Crystal record: Na3CrSiCO7 (P21/m)

The starting structure is Materials Project mp-771013.

How was it computed?
The geometry is from r2SCAN (our DFT code, 500 eV cutoff) under symmetry constraints. Single-point runs followed with the hybrid HSE06 (Quantum ESPRESSO).

Computing times, on virtual CPUs of a shared AMD EPYC server
Method | k-points | One run
r2SCAN (our DFT code) | 4×3×2 | 1.9 min on 1 CPU
r2SCAN+rVV10 (our DFT code) | 4×3×2 | 50 s on 2 CPUs
HSE06 (Quantum ESPRESSO) | 2×2×1 | not given
HISS (our DFT code) | 3×3×2 | 2.4 min on 2 CPUs
PBEsol+DMFT (w2dynamics) | 8×6×4 | not given
One run is the wall time to compute the 26-atom cell from scratch, at fixed geometry with those k-points, plus any analysis of its bands, orbitals and charges, which differs between methods. Semilocal runs correct the energies, forces and stresses of HISS (our DFT code) for a coarse k-mesh, and a single run's time leaves them out. DMFT's k-points and times are for primitive cells, which can have fewer atoms, and one run covers its bands and all the iterations of its loop.

The formation energy's elemental references include diamond-cubic C. Bulk Na3CrSiCO7 was computed with parallel spins. At its relaxed geometry under PBEsol, one antiparallel start ends within 15 meV per magnetic atom, so the true order is left open.

Where are the atoms?
data_Na3CrSiCO7
_symmetry_space_group_name_H-M 'P21/m'
_symmetry_Int_Tables_number 11
_cell_length_a 5.158
_cell_length_b 6.539
_cell_length_c 8.801
_cell_angle_alpha 90
_cell_angle_beta 91.78
_cell_angle_gamma 90
loop_
_atom_site_label
_atom_site_fract_x
_atom_site_fract_y
_atom_site_fract_z
C1 0.2864 0.25 0.061
O1 0.3152 0.25 0.9184
O2 0.0587 0.25 0.1189
O3 0.4817 0.25 0.1572
O4 0.4065 0.25 0.5334
O5 0.1233 0.75 0.5768
O6 0.2166 0.5523 0.3133
Na1 0.2227 0.75 0.0886
Na2 0.2613 0.0153 0.7213
Si1 0.2826 0.75 0.4214
Cr1 0.2148 0.25 0.3397

What does the calculation predict?
Property | Method and value
Band gap (eV) | r2SCAN gives 2.75, HSE06 gives 4.26
Formation energy (eV/atom) | r2SCAN gives −2.276
Spin moment per atom (μB) | r2SCAN gives 0.23, HSE06 gives 0.23
Volume per atom (Å³) | r2SCAN gives 11.41

In r2SCAN the conduction edge is mainly Cr d. The hybrid HISS in our DFT code disagrees on the band gap, giving 5.99 eV. AM05 in the program Quantum ESPRESSO disagrees on the band gap, giving 1.44 eV. Dynamical mean-field theory (PBEsol+DMFT in w2dynamics; U = 5.7 eV and J = 0.7 eV on Cr d; a static U of 8 eV on O p) describes the paramagnet at 600 K. Such results depend on U and J, and a gap is typically 0.6 eV off. The paramagnet is an insulator, whose states are 80% Cr d just below the gap and 78% just above. It has a gap of about 2.7 eV and unscreened d moments of up to 2.9 μB.

What is known of its stability?
At 0 K, PBEsol in our DFT code finds no imaginary vibration at the zone centre.